Relaxed structures: Ga4Al2P5As

The amount of Sn in Ga4Al2P5As was varied, by putting it in place of one Ga atom (site 1 of 4) in cells of 36, 24 and 12 atoms. In each cell the atoms and the lattice relaxed.

Ga4Al2P5As (Cm), relaxed in rSCAN (GPAW):
{"group": "Cm", "cell": {"a": 14.458, "b": 3.887, "c": 9.285, "beta": 105.84}, "sites": [["Al", "2a", 0.1115, 0, 0.2292], ["Al", "2a", 0.4419, 0, 0.8842], ["As", "2a", 0.0976, 0.5, 0.0694], ["Ga", "2a", 0.0552, 0, 0.612], ["Ga", "2a", 0.2248, 0.5, 0.9419], ["Ga", "2a", 0.278, 0.5, 0.5549], ["Ga", "2a", 0.3884, 0, 0.2779], ["P", "2a", 0.1532, 0.5, 0.679], ["P", "2a", 0.2644, 0, 0.4034], ["P", "2a", 0.3211, 0, 0.0126], ["P", "2a", 0.4301, 0.5, 0.7351], ["P", "2a", 0.4857, 0.5, 0.3485]]}

Sn substituting for Ga (site 1 of 4) in Ga4Al2P5As (Cm), 8.33% Sn, relaxed in PBEsol (VASP):
36
Lattice="2.4613 0 -8.9749 -7.1944 5.8258 -0.0524 7.1944 5.8258 0.0524" pbc="T T T"
P 5.112 5.826 -8.91
Ga -0.929 5.826 -8.467
Ga 6.287 3.847 -8.385
Ga 6.287 7.805 -8.385
Al 3.012 1.937 -7.924
Al 2.983 5.826 -7.884
Al 3.012 9.715 -7.924
P 2.818 3.873 -6.573
P -4.37 5.826 -6.629
P 2.818 7.778 -6.573
P -0.525 1.944 -6.118
P -0.534 5.826 -6.125
P -0.525 9.707 -6.118
Ga 0.691 3.881 -5.535
Ga 0.691 7.771 -5.535
Ga 7.901 5.826 -5.443
Ga 4.562 3.852 -4.981
Ga -2.645 5.826 -5.013
Ga 4.562 7.8 -4.981
P -2.813 3.889 -3.663
P 4.496 5.826 -3.666
P -2.813 7.763 -3.663
P 0.999 3.763 -3.195
P -6.106 5.826 -3.2
P 0.999 7.888 -3.195
Ga 2.302 1.91 -2.474
Ga 2.302 9.742 -2.474
Sn 2.266 5.826 -2.447
Al -1.086 3.872 -2.067
Al -1.086 7.78 -2.067
Al 6.182 5.826 -2.005
As -1.23 1.938 -0.617
As -1.214 5.826 -0.63
As -1.23 9.714 -0.617
P -4.575 3.885 -0.166
P -4.575 7.766 -0.166

Sn substituting for Ga (site 1 of 4) in Ga4Al2P5As (Cm), 12.5% Sn, relaxed in PBEsol (VASP):
24
Lattice="-7.226 1.9609 -0.0076 0.0061 7.8664 0.0047 2.5298 3.9298 -8.9061" pbc="T T T"
P -2.031 11.797 -8.872
Ga -0.841 9.803 -8.396
Ga -0.877 5.922 -8.33
Al -4.143 7.864 -7.864
Al -4.159 11.786 -7.84
P -4.348 5.895 -6.548
P -4.363 9.819 -6.537
P -0.487 9.833 -6.071
P -0.471 5.896 -6.006
Ga 0.741 3.908 -5.505
Ga 0.728 7.887 -5.478
Ga -2.603 5.867 -4.959
Ga -2.596 9.853 -4.976
P -2.699 7.865 -3.681
P -2.8 3.921 -3.623
P -6.197 5.72 -3.161
P -6.191 10.002 -3.146
Ga -4.857 3.926 -2.459
Sn -4.968 7.862 -2.494
Al -1.055 3.886 -2.039
Al -1.037 7.906 -2.016
As -1.204 5.891 -0.652
As -1.262 1.968 -0.576
P -4.59 3.933 -0.104

Sn substituting for Ga (site 1 of 4) in Ga4Al2P5As (Cm), 25% Sn, relaxed in PBEsol (VASP):
12
Lattice="0 -3.9202 0 -7.2603 1.9601 -0.0539 2.4822 0 -9.113" pbc="T T T"
P -2.09 0 -9.06
Ga -0.873 -1.96 -8.542
Al -4.232 0 -8.047
P -4.42 -1.96 -6.722
P -0.518 -1.96 -6.229
Ga 0.686 0 -5.666
Ga -2.635 -1.96 -5.153
P -2.735 0 -3.81
P 0.897 0 -3.314
Sn -4.965 0 -2.525
Al -1.115 0 -2.092
As -1.211 -1.96 -0.631

Sn substituting for Ga (site 1 of 4) in Ga4Al2P5As (Cm), 25% Sn, relaxed in rSCAN (GPAW):
12
Lattice="0 -3.9317 0 -7.3079 1.9658 -0.041 2.5151 0 -9.1559" pbc="T T T"
P -2.109 0 -9.096
Ga -0.864 -1.966 -8.586
Al -4.25 0 -8.078
P -4.438 -1.966 -6.753
P -0.507 -1.966 -6.258
Ga 0.707 0 -5.682
Ga -2.635 -1.966 -5.173
P -2.742 0 -3.807
P 0.908 0 -3.311
Sn -4.986 0 -2.532
Al -1.111 0 -2.098
As -1.223 -1.966 -0.637
